Computed properties of NbV2Ge (Ama2)

NbV2Ge was built from Nb3Si (Pm-3n) by replacing 66.7% of the Nb by V in an ordered pattern, then replacing Si by Ge.

Method
The geometry is from r2SCAN (our DFT code, 500 eV cutoff) under symmetry constraints. Values from the hybrid HISS+SOC (our DFT code) and PBEsol (our DFT code) follow a separate relaxation.

Computing times, on virtual CPUs of a shared AMD EPYC server
Method | k-points | One run
r2SCAN (our DFT code) | 7×7×7 | 82 s on 1 CPU
PBEsol (our DFT code) | 7×7×7 | 54 s on 1 CPU
MS1 (VASP) | 7×7×7 | not given
r2SCAN+D3(BJ) (our DFT code) | 7×7×7 | 2.5 min on 2 CPUs
HISS+SOC (our DFT code) | 6×6×6 | 5.1 min on 16 CPUs
PBEsol+DMFT (w2dynamics) | 8×8×8 | not given
One run is the wall time to compute the 8-atom cell from scratch, at fixed geometry with those k-points, plus any analysis of its bands, orbitals and charges, which differs between methods. DMFT's k-points and times are for primitive cells, which can have fewer atoms, and one run covers its bands and all the iterations of its loop.

r2SCAN: This metal's shear constants change too much with the k-mesh or smearing to give. HISS+SOC tends to make a metal's bands too wide and its moments too large, so a GGA is often nearer to measurement. HISS is a doubly range-separated hybrid on PBE, with exact exchange only at middle range. The density of states is a broadened average over interpolated bands, and can be 20% or more from the value at the Fermi level itself.

Properties
Property | Method and value
Formation energy (eV/atom) | r2SCAN gives −0.316, PBEsol gives −0.324
Volume per atom (Å³) | r2SCAN gives 14.60, HISS+SOC gives 14.39, PBEsol gives 14.29
Bulk modulus (GPa) | r2SCAN gives 186, PBEsol gives 192
Density of states at E_F (states/eV per atom) | r2SCAN gives 1.28, HISS+SOC gives 0.59, PBEsol gives 1.37
Shear modulus (GPa) | PBEsol gives 59
Debye temperature from elasticity (K) | PBEsol gives 380

It has no band gap in r2SCAN, and the states at the Fermi level are mainly V d. It has none in HISS+SOC either. Dynamical mean-field theory (PBEsol+DMFT in w2dynamics; U = 3 eV and J = 0.48 eV on Nb d; U = 4.9 eV and J = 0.64 eV on V d) describes the paramagnet at 600 K. Such results depend on U and J. The paramagnet is a Fermi liquid. It has a mass enhancement of 1.3 and no large unscreened d moment.

Stability
At 0 K, PBEsol finds no imaginary vibration at the zone centre.

Structure
The crystal is orthorhombic (Ama2). Its primitive cell in extended XYZ format, in Å:
8
Lattice="4.8735 0.036 0 0 0 4.9171 -0.0316 -4.8735 0" pbc="T T T"
Ge 4.8 -4.804 0
Ge 2.454 -2.461 2.459
Nb 1.234 -2.445 0
Nb 4.849 -1.151 2.459
V 3.618 -2.37 0
V 2.424 0.006 3.688
V 2.424 0.006 1.229
V 0.016 -3.676 2.459